Relaxed structures: Sc3C2

One point defect at a time was put into Sc3C2: C vacancy; Sc vacancy (3-fold site). The perfect cell has 35 atoms. Its lattice was held, and the atoms relaxed.

Sc3C2 (P-3m1), relaxed in r2SCAN+D3(BJ):
{"group": "P-3m1", "cell": {"a": 3.352, "c": 8.371}, "sites": [["C", "2d", "1/3", "2/3", 0.1729], ["Sc", "1a", 0, 0, 0], ["Sc", "2d", "1/3", "2/3", 0.7047]]}

A neutral C vacancy in Sc3C2 (P-3m1), 35-atom cell, relaxed in r2SCAN:
{"group": "P3", "cell": {"a": 8.906, "c": 8.479}, "sites": [["C", "1b", "1/3", "2/3", 0.1716], ["C", "3d", 0.045, 0.237, 0.1713], ["C", "3d", 0.0907, 0.4766, 0.8281], ["C", "3d", 0.2414, 0.1916, 0.8287], ["C", "3d", 0.476, 0.3813, 0.1677], ["Sc", "1a", 0, 0, 0.0027], ["Sc", "1b", "1/3", "2/3", 0.705], ["Sc", "1c", "2/3", "1/3", 0.2924], ["Sc", "3d", 0.0474, 0.239, 0.705], ["Sc", "3d", 0.0966, 0.4771, 0.2971], ["Sc", "3d", 0.1396, 0.7097, 0.0017], ["Sc", "3d", 0.2381, 0.1925, 0.2967], ["Sc", "3d", 0.4165, 0.1333, 0.007], ["Sc", "3d", 0.4649, 0.3823, 0.6968]]}

A neutral C vacancy in Sc3C2 (P-3m1), 35-atom cell, relaxed in PBEsol:
{"group": "P3", "cell": {"a": 8.815, "c": 8.356}, "sites": [["C", "1c", "2/3", "1/3", 0.1725], ["C", "3d", 0.0964, 0.4747, 0.1721], ["C", "3d", 0.1418, 0.7166, 0.828], ["C", "3d", 0.2386, 0.1906, 0.168], ["C", "3d", 0.4239, 0.1431, 0.8279], ["Sc", "1a", 0, 0, 0.2956], ["Sc", "1b", "1/3", "2/3", 0.0027], ["Sc", "1c", "2/3", "1/3", 0.7022], ["Sc", "3d", 0.0501, 0.2501, 0.0066], ["Sc", "3d", 0.0941, 0.4752, 0.702], ["Sc", "3d", 0.1409, 0.7126, 0.2996], ["Sc", "3d", 0.2511, 0.2019, 0.6937], ["Sc", "3d", 0.4297, 0.1436, 0.3], ["Sc", "3d", 0.4733, 0.3768, 0.0018]]}

A neutral C vacancy in Sc3C2 (P-3m1), 35-atom cell, relaxed in r2SCAN+D3(BJ):
{"group": "P3", "cell": {"a": 8.868, "c": 8.371}, "sites": [["C", "1b", "1/3", "2/3", 0.1729], ["C", "3d", 0.045, 0.237, 0.1726], ["C", "3d", 0.0906, 0.4765, 0.8267], ["C", "3d", 0.2416, 0.1916, 0.8273], ["C", "3d", 0.4761, 0.3813, 0.169], ["Sc", "1a", 0, 0, 0.0026], ["Sc", "1b", "1/3", "2/3", 0.7017], ["Sc", "1c", "2/3", "1/3", 0.2958], ["Sc", "3d", 0.0476, 0.2392, 0.7019], ["Sc", "3d", 0.0966, 0.4772, 0.3002], ["Sc", "3d", 0.1397, 0.7099, 0.0016], ["Sc", "3d", 0.2381, 0.1926, 0.2997], ["Sc", "3d", 0.4168, 0.1334, 0.007], ["Sc", "3d", 0.4653, 0.3821, 0.6938]]}

A neutral Sc vacancy (3-fold site) in Sc3C2 (P-3m1), 35-atom cell, relaxed in r2SCAN:
{"group": "P3", "cell": {"a": 8.906, "c": 8.479}, "sites": [["C", "1b", "1/3", "2/3", 0.1727], ["C", "1c", "2/3", "1/3", 0.8275], ["C", "3d", 0.0417, 0.2362, 0.1737], ["C", "3d", 0.0955, 0.4772, 0.8238], ["C", "3d", 0.2363, 0.1898, 0.8278], ["C", "3d", 0.4601, 0.3859, 0.1576], ["Sc", "1a", 0, 0, 0.0034], ["Sc", "1b", "1/3", "2/3", 0.7058], ["Sc", "3d", 0.0475, 0.2375, 0.7115], ["Sc", "3d", 0.0926, 0.4778, 0.2906], ["Sc", "3d", 0.145, 0.7157, 0.9999], ["Sc", "3d", 0.2407, 0.1966, 0.2901], ["Sc", "3d", 0.4355, 0.1486, 0.0106], ["Sc", "3d", 0.4737, 0.38, 0.7129]]}

A neutral Sc vacancy (3-fold site) in Sc3C2 (P-3m1), 35-atom cell, relaxed in PBEsol:
{"group": "P3", "cell": {"a": 8.815, "c": 8.356}, "sites": [["C", "1a", 0, 0, 0.8277], ["C", "1c", "2/3", "1/3", 0.1739], ["C", "3d", 0.0972, 0.4725, 0.1745], ["C", "3d", 0.1437, 0.7138, 0.8273], ["C", "3d", 0.2593, 0.2064, 0.159], ["C", "3d", 0.4285, 0.1435, 0.8235], ["Sc", "1b", "1/3", "2/3", 0.0034], ["Sc", "1c", "2/3", "1/3", 0.7028], ["Sc", "3d", 0.0466, 0.2324, 0.0094], ["Sc", "3d", 0.096, 0.4773, 0.7076], ["Sc", "3d", 0.1372, 0.7111, 0.294], ["Sc", "3d", 0.2391, 0.1925, 0.7091], ["Sc", "3d", 0.4262, 0.144, 0.2947], ["Sc", "3d", 0.4783, 0.3825, 0.9998]]}

A neutral Sc vacancy (3-fold site) in Sc3C2 (P-3m1), 35-atom cell, relaxed in r2SCAN+D3(BJ):
{"group": "P3", "cell": {"a": 8.868, "c": 8.371}, "sites": [["C", "1b", "1/3", "2/3", 0.1744], ["C", "1c", "2/3", "1/3", 0.8254], ["C", "3d", 0.0421, 0.2363, 0.1754], ["C", "3d", 0.0953, 0.4771, 0.8224], ["C", "3d", 0.2365, 0.1899, 0.8264], ["C", "3d", 0.4608, 0.3859, 0.1599], ["Sc", "1a", 0, 0, 0.0036], ["Sc", "1b", "1/3", "2/3", 0.7024], ["Sc", "3d", 0.0478, 0.2375, 0.708], ["Sc", "3d", 0.0927, 0.4776, 0.2945], ["Sc", "3d", 0.1449, 0.7158, 0], ["Sc", "3d", 0.2406, 0.1965, 0.2939], ["Sc", "3d", 0.4354, 0.1485, 0.0104], ["Sc", "3d", 0.4737, 0.38, 0.7088]]}
